Relaxed structures: Ga2AlN2Sb

In Ga2AlN2Sb, every Sb atom was replaced by P or As. Each began in the structure of Ga2AlN2Sb, and the atoms and the lattice relaxed within its symmetry.

Ga2AlN2Sb (P63mc), unstable to distortion according to a learned potential, relaxed in r2SCAN+rVV10 (VASP):
{"group": "P6_3mc", "cell": {"a": 3.149, "c": 22.738}, "sites": [["Al", "2b", "1/3", "2/3", 0.7341], ["Ga", "2b", "1/3", "2/3", 0.3472], ["Ga", "2b", "1/3", "2/3", 0.963], ["N", "2b", "1/3", "2/3", 0.4323], ["N", "2b", "1/3", "2/3", 0.8172], ["Sb", "2b", "1/3", "2/3", 0.0811]]}

Ga2AlN2P (P63mc), relaxed in r2SCAN+rVV10 (VASP):
{"group": "P6_3mc", "cell": {"a": 3.382, "c": 16.818}, "sites": [["Al", "2b", "1/3", "2/3", 0.6867], ["Ga", "2b", "1/3", "2/3", 0.3336], ["Ga", "2b", "1/3", "2/3", 0.9842], ["N", "2b", "1/3", "2/3", 0.4491], ["N", "2b", "1/3", "2/3", 0.7986], ["P", "2b", "1/3", "2/3", 0.1229]]}

Ga2AlN2P (P63mc), relaxed in rev-vdW-DF2 (VASP):
{"group": "P6_3mc", "cell": {"a": 3.402, "c": 16.981}, "sites": [["Al", "2b", "1/3", "2/3", 0.687], ["Ga", "2b", "1/3", "2/3", 0.3337], ["Ga", "2b", "1/3", "2/3", 0.984], ["N", "2b", "1/3", "2/3", 0.4491], ["N", "2b", "1/3", "2/3", 0.7984], ["P", "2b", "1/3", "2/3", 0.1227]]}

Ga2AlN2As (P63mc), unstable to distortion according to a learned potential, relaxed in rev-vdW-DF2 (VASP):
{"group": "P6_3mc", "cell": {"a": 3.104, "c": 22.095}, "sites": [["Al", "2b", "1/3", "2/3", 0.7287], ["As", "2b", "1/3", "2/3", 0.0814], ["Ga", "2b", "1/3", "2/3", 0.3472], ["Ga", "2b", "1/3", "2/3", 0.9682], ["N", "2b", "1/3", "2/3", 0.4349], ["N", "2b", "1/3", "2/3", 0.8146]]}
